Relaxed structures: Sc2Al

The amount of In in Sc2Al was varied, by putting it in place of one Al atom in cells of 36, 18 and 12 atoms. In each cell the atoms and the lattice relaxed.

In substituting for Al in Sc2Al (P63/mmc), 8.33% In, relaxed in r2SCAN (VASP):
{"group": "P-62m", "cell": {"a": 8.495, "c": 12.357}, "sites": [["Al", "1b", 0, 0, 0.5], ["Al", "2c", "1/3", "2/3", 0], ["Al", "2d", "1/3", "2/3", 0.5], ["Al", "6i", 0, 0.3338, 0.2503], ["In", "1a", 0, 0, 0], ["Sc", "2e", 0, 0, 0.2548], ["Sc", "3f", 0, 0.3371, 0], ["Sc", "3g", 0, 0.3328, 0.5], ["Sc", "4h", "1/3", "2/3", 0.25], ["Sc", "6i", 0, 0.6618, 0.1261], ["Sc", "6i", 0, 0.6659, 0.3752]]}

In substituting for Al in Sc2Al (P63/mmc), 8.33% In, relaxed in PBEsol (VASP):
{"group": "P-62m", "cell": {"a": 8.426, "c": 12.195}, "sites": [["Al", "1b", 0, 0, 0.5], ["Al", "2c", "1/3", "2/3", 0], ["Al", "2d", "1/3", "2/3", 0.5], ["Al", "6i", 0, 0.3338, 0.2503], ["In", "1a", 0, 0, 0], ["Sc", "2e", 0, 0, 0.254], ["Sc", "3f", 0, 0.3371, 0], ["Sc", "3g", 0, 0.3329, 0.5], ["Sc", "4h", "1/3", "2/3", 0.2501], ["Sc", "6i", 0, 0.6622, 0.126], ["Sc", "6i", 0, 0.666, 0.3751]]}

In substituting for Al in Sc2Al (P63/mmc), 16.7% In, relaxed in r2SCAN (VASP):
{"group": "R32", "cell": {"a": 8.514, "c": 18.586}, "sites": [["Al", "6c", 0, 0, 0.334], ["Al", "9e", 0, 0.3326, 0.5], ["In", "3a", 0, 0, 0], ["Sc", "3b", 0, 0, 0.5], ["Sc", "6c", 0, 0, 0.1698], ["Sc", "9d", 0, 0.3373, 0], ["Sc", "18f", 0.0003, 0.6623, 0.084]]}

In substituting for Al in Sc2Al (P63/mmc), 16.7% In, relaxed in PBEsol (VASP):
{"group": "R32", "cell": {"a": 8.443, "c": 18.341}, "sites": [["Al", "6c", 0, 0, 0.3339], ["Al", "9e", 0, 0.3327, 0.5], ["In", "3a", 0, 0, 0], ["Sc", "3b", 0, 0, 0.5], ["Sc", "6c", 0, 0, 0.1693], ["Sc", "9d", 0, 0.3373, 0], ["Sc", "18f", 0.0001, 0.6626, 0.0839]]}

In substituting for Al in Sc2Al (P63/mmc), 25% In, relaxed in r2SCAN (VASP):
12
Lattice="4.9302 0 0 -2.4651 4.2697 0 0 0 12.4095" pbc="T T T"
Sc 2.465 1.423 1.551
In 0 2.846 1.551
Sc 0 0 3.148
Al 2.465 1.423 4.664
Sc 0 2.846 4.718
Sc 0 0 6.212
Sc 2.465 1.423 7.756
Al 0 2.846 7.756
Sc 0 0 9.3
Al 2.465 1.423 10.848
Sc 0 2.846 10.794
Sc 0 0 12.364

In substituting for Al in Sc2Al (P63/mmc), 25% In, relaxed in PBEsol (VASP):
12
Lattice="4.8888 0 0 -2.4444 4.2338 0 0 0 12.2418" pbc="T T T"
Sc 2.444 1.411 1.53
In 0 2.823 1.53
Sc 0 0 3.101
Al 2.444 1.411 4.6
Sc 0 2.823 4.645
Sc 0 0 6.127
Sc 2.444 1.411 7.651
Al 0 2.823 7.651
Sc 0 0 9.175
Al 2.444 1.411 10.702
Sc 0 2.823 10.657
Sc 0 0 12.201
